BaPd2Si2 (P4/nmm)

BaPd2Si2 was built from SrPd2Sn2 (P4/nmm) by replacing Sn by Si, then replacing Sr by Ba.

Method
Our DFT code relaxed the cell in PBEsol, with our DFT code's soft PAW datasets, plane waves to 420 eV, Gaussian smearing of 0.1 eV. A copy was also relaxed with the hybrid HSEsol (our DFT code) and the machine-learned potential MACE-MPA-0.

Computing times, on virtual CPUs of a shared AMD EPYC server
Method | k-points | One run
PBEsol (our DFT code) | 8×8×4 | 62 s on 1 CPU
r2SCAN (our DFT code) | 8×8×4 | 56 s on 1 CPU
MS-B86bl (VASP) | 8×8×4 | not given
r2SCAN+SOC (VASP) | 8×8×4 | not given
HSEsol (our DFT code) | 8×8×4 | 67 s on 8 CPUs
MACE-MPA-0 | n/a | under 1 s on 1 CPU
One run is the wall time to compute the 10-atom cell from scratch, at fixed geometry with those k-points, plus any analysis of its bands, orbitals and charges, which differs between methods.

A machine-learned potential finds that this structure, once disturbed, distorts and gains at least 22 meV per atom. HSEsol tends to make a metal's bands too wide and its moments too large, so a GGA is often nearer to measurement. HSEsol is HSE06's screened hybrid on PBEsol in place of PBE. The density of states is a broadened average over interpolated bands, and can be 20% or more from the value at the Fermi level itself.

Structure
The crystal is tetragonal (P4/nmm). Its primitive cell in fractional coordinates:
a, b, c = 4.337, 4.337, 10.295 Å; α, β, γ = 90°, 90°, 90°
Ba 0.5 0 0.2555
Ba 0 0.5 0.7445
Pd 0 0 0
Pd 0.5 0.5 0
Pd 0.5 0 0.6188
Pd 0 0.5 0.3812
Si 0 0 0.5
Si 0.5 0.5 0.5
Si 0.5 0 0.8834
Si 0 0.5 0.1166

Properties
Formation energy (eV/atom): PBEsol gives −0.696, MACE-MPA-0 gives −0.635
Volume per atom (Å³): PBEsol gives 19.36, HSEsol gives 19.79, MACE-MPA-0 gives 21.35
Bulk modulus (GPa): PBEsol gives 81, MACE-MPA-0 gives 37
Density of states at E_F (states/eV per atom): PBEsol gives 0.55, HSEsol gives 0.39
Shear modulus (GPa): PBEsol gives 34, MACE-MPA-0 gives 24

It has no band gap in PBEsol, and the states at the Fermi level are mainly Si p and Pd d. It has none in HSEsol either.

Stability
At 0 K, PBEsol finds no imaginary vibration at the zone centre, though MACE-MPA-0 finds it unstable, with imaginary vibration in a supercell of 40 atoms (down to 56i cm⁻¹).